Hexagonal Cr3Co3Bi2 from first principles

This crystal was derived from Cr3Fe3Bi2 (P-6m2; itself made from Mn3Sn by substitution) by replacing Fe by Co.

How was it computed?
PBE: plane-wave DFT (VASP), gave the structure
MACE-MPA-0: machine-learned potential, relaxed for itself

Computing times, on virtual CPUs of a shared server
Method | k-points | One run
PBE (VASP) | 7×7×8 | 4 min on 2 CPUs
MACE-MPA-0 | n/a | under 1 s on 1 CPU
One run is the wall time to compute the 8-atom cell from scratch, at fixed geometry with those k-points, plus any analysis of its bands, orbitals and charges, which differs between methods.

The density of states is a broadened average over interpolated bands, and can be 20% or more from the value at the Fermi level itself. The spins were started parallel, and another order may lie lower.

Where are the atoms?
{"space_group": "P-6m2 (No. 187)", "abc_angstrom": [5.777, 5.777, 4.242], "angles": [90, 90, 120], "sites": [["Cr", "3j", 0.1245, 0.249, 0], ["Co", "3k", 0.2961, 0.148, 0.5], ["Bi", "1e", 0.6667, 0.3333, 0], ["Bi", "1d", 0.3333, 0.6667, 0.5]]}

What does the calculation predict?
Property | PBE | MACE-MPA-0
Formation energy (eV/atom) | 0.477 | 0.409
Spin moment per atom (μB) | 0.37 | n/a
Volume per atom (Å³) | 15.32 | 15.21
Bulk modulus (GPa) | n/a | 52
Density of states at E_F (states/eV per atom) | 1.06 | n/a

It has no band gap in PBE, and the states at the Fermi level are mainly Co d and Cr d.

What is known of its stability?
At 0 K, MACE-MPA-0 finds no imaginary vibration in a supercell of 64 atoms. In PBE it is unstable against its elements.